Relaxed structures: MoMnFeGa

Films of MoMnFeGa with (110) faces were cut to different thicknesses. Each has the bulk's composition, and bare surfaces. The in-plane lattice was held at the bulk's, and all atoms relaxed.

The (110) surface of MoMnFeGa (F-43m), 4.1 Å film, spin-polarized, relaxed in PBEsol:
8
Lattice="5.7924 0 0 0 4.0959 0 0 0 15.048" pbc="T T F"
Ga 0.045 2.048 6.207
Mo 2.831 2.048 6.532
Mn 4.362 0 6.569
Fe 1.45 0 6.676
Fe 4.346 2.048 8.372
Mo 5.728 0 8.516
Mn 1.466 2.048 8.479
Ga 2.942 0 8.841

The (110) surface of MoMnFeGa (F-43m), 6.1 Å film, spin-polarized, relaxed in PBEsol:
12
Lattice="5.7924 0 0 0 4.0959 0 0 0 17.096" pbc="T T F"
Ga 0.05 2.048 6.261
Mn 4.352 0 6.42
Fe 1.454 0 6.648
Mo 2.809 2.048 6.566
Ga 2.95 0 8.548
Mo 5.773 0 8.548
Mn 1.454 2.048 8.548
Fe 4.352 2.048 8.548
Fe 1.454 0 10.448
Mo 2.809 2.048 10.53
Mn 4.352 0 10.676
Ga 0.05 2.048 10.835

The (110) surface of MoMnFeGa (F-43m), 6.1 Å film, spin-polarized, relaxed in r2SCAN (doubtful):
12
Lattice="5.8164 0 0 0 4.1128 0 0 0 17.096" pbc="T T F"
Mn 4.348 0 5.886
Ga 0.001 2.056 6.345
Fe 1.499 0 6.468
Mo 2.863 2.056 6.529
Ga 3.004 0 8.548
Mo 5.735 0 8.548
Mn 1.445 2.056 8.548
Fe 4.385 2.056 8.548
Fe 1.499 0 10.628
Mo 2.863 2.056 10.567
Ga 0.001 2.056 10.751
Mn 4.348 0 11.21

The (110) surface of MoMnFeGa (F-43m), 8.2 Å film, spin-polarized, relaxed in PBEsol:
16
Lattice="5.7924 0 0 0 4.0959 0 0 0 19.144" pbc="T T F"
Ga 0.026 2.048 6.276
Mn 4.319 0 6.45
Mo 2.826 2.048 6.54
Fe 1.467 0 6.629
Mo 0.009 0 8.545
Mn 1.462 2.048 8.495
Fe 4.344 2.048 8.497
Ga 2.925 0 8.594
Fe 1.448 0 10.647
Mn 4.358 0 10.649
Ga 0.029 2.048 10.55
Mo 2.905 2.048 10.599
Fe 4.363 2.048 12.515
Mo 5.722 0 12.604
Mn 1.423 2.048 12.694
Ga 2.922 0 12.868
